Relaxed structures: Pb4S3Se

One point defect at a time was put into Pb4S3Se: Se-on-S antisite (site 1 of 3); S vacancy (site 2 of 3). The perfect cell has 32 atoms. Its lattice was held, and the atoms relaxed.

A neutral Se-on-S antisite (site 1 of 3) in Pb4S3Se (P2/m), 32-atom cell, relaxed in r2SCAN+rVV10:
32
Lattice="4.1743 8.477 0.7313 -9.3826 0 4.4396 7.3146 0 7.3648" pbc="T T T"
Pb 0.255 4.242 1.565
Se 2.326 2.096 1.928
S 2.35 6.315 1.932
Pb 4.351 8.475 2.283
S -4.412 0.002 3.787
S -4.423 4.236 3.79
Pb -2.341 2.13 4.153
Pb -2.341 6.379 4.153
S -0.269 0.003 4.514
S -0.259 4.236 4.516
Pb 1.841 6.336 4.84
Pb 1.833 2.108 4.885
S 3.927 4.236 5.248
S 3.936 0.002 5.254
Pb 6.008 2.13 5.615
Pb 6.008 6.379 5.615
Pb -4.891 0.031 6.747
Pb -4.945 4.238 6.738
S -2.883 2.141 7.099
Se -2.862 6.388 7.103
Pb -0.83 0.035 7.459
Pb -0.813 4.203 7.462
Se 1.342 2.098 7.839
Se 1.318 6.313 7.835
Pb 3.496 0.001 8.217
Pb 3.455 4.207 8.209
S 5.515 2.14 8.57
Se 5.494 6.416 8.567
S -1.303 0.003 10.419
S -1.293 4.236 10.42
Pb 0.8 2.108 10.785
Pb 0.792 6.336 10.83

A neutral Se-on-S antisite (site 1 of 3) in Pb4S3Se (P2/m), 32-atom cell, relaxed in rVV10:
32
Lattice="4.2386 8.6021 0.7426 -9.5269 0 4.5066 7.4274 0 7.4769" pbc="T T T"
Pb 0.259 4.305 1.589
Se 2.362 2.127 1.958
S 2.386 6.41 1.962
Pb 4.415 8.6 2.317
S -4.477 0.003 3.844
S -4.49 4.298 3.848
Pb -2.377 2.161 4.216
Pb -2.377 6.472 4.215
S -0.275 0.003 4.582
S -0.263 4.299 4.584
Pb 1.87 6.43 4.912
Pb 1.861 2.14 4.959
S 3.999 0.003 5.335
S 3.988 4.298 5.327
Pb 6.1 2.161 5.7
Pb 6.1 6.472 5.7
Pb -5.02 4.3 6.84
Pb -4.963 0.034 6.85
S -2.927 2.172 7.207
Se -2.906 6.484 7.21
Pb -0.845 0.037 7.572
Pb -0.827 4.264 7.575
Se 1.361 2.129 7.958
Se 1.338 6.406 7.954
Pb 3.554 0.001 8.342
Pb 3.51 4.267 8.334
S 5.599 2.17 8.7
Se 5.578 6.509 8.697
S -1.325 0.003 10.577
S -1.313 4.299 10.579
Pb 0.812 2.14 10.948
Pb 0.804 6.43 10.995

A neutral S vacancy (site 2 of 3) in Pb4S3Se (P2/m), 32-atom cell, relaxed in r2SCAN+rVV10:
31
Lattice="4.1743 8.477 0.7313 -9.3826 0 4.4396 7.3146 0 7.3648" pbc="T T T"
Pb 0.254 4.233 1.583
Se 2.351 2.074 1.94
S 2.346 6.316 1.93
Pb 4.325 8.476 2.269
S -4.415 0.009 3.789
S -4.519 4.275 3.771
Pb -2.303 2.131 4.159
Pb -2.293 6.364 4.161
S -0.283 0.012 4.513
S -0.276 4.261 4.514
Pb 1.988 1.952 4.911
Pb 1.863 6.301 4.889
S 3.9 4.208 5.246
Pb 6.006 2.175 5.615
Pb 6.138 6.554 5.638
Pb -4.88 0.001 6.786
Pb -4.954 4.243 6.763
S -2.863 2.163 7.095
Se -2.859 6.406 7.114
Pb -0.774 4.233 7.451
Se 1.32 2.074 7.828
S 1.311 6.316 7.835
Pb 3.481 0.001 8.177
Pb 3.404 4.243 8.173
Pb 3.288 8.476 8.19
S 5.483 2.163 8.572
Se 5.493 6.406 8.556
S -1.383 4.219 10.404
Pb 0.805 2.084 10.787
Pb 0.822 6.319 10.79
S 2.805 8.466 11.137

A neutral S vacancy (site 2 of 3) in Pb4S3Se (P2/m), 32-atom cell, relaxed in rVV10:
31
Lattice="4.2386 8.6021 0.7426 -9.5269 0 4.5066 7.4274 0 7.4769" pbc="T T T"
Pb 0.156 0 1.567
Pb 0.263 4.294 1.599
Se 2.388 2.105 1.969
S 2.378 6.413 1.956
S -4.478 0.006 3.847
S -4.56 4.323 3.833
Pb -2.363 2.168 4.218
Pb -2.338 6.458 4.222
S -0.281 0.015 4.582
S -0.25 4.301 4.588
Pb 1.971 2.051 4.977
Pb 1.885 6.417 4.962
S 3.991 4.295 5.331
Pb 6.081 2.171 5.697
Pb 6.195 6.587 5.717
Pb -4.939 0.001 6.901
Pb -5.024 4.308 6.852
S -2.912 2.19 7.208
Se -2.902 6.499 7.219
Pb -0.895 0 7.567
Pb -0.784 4.294 7.573
Se 1.341 2.105 7.948
S 1.327 6.413 7.957
Pb 3.554 0.001 8.296
Pb 3.457 4.308 8.312
S 5.564 2.19 8.696
Se 5.578 6.499 8.689
S -1.38 4.294 10.566
Pb 0.806 6.422 10.949
Pb 0.814 2.112 10.95
S 2.862 8.591 11.309
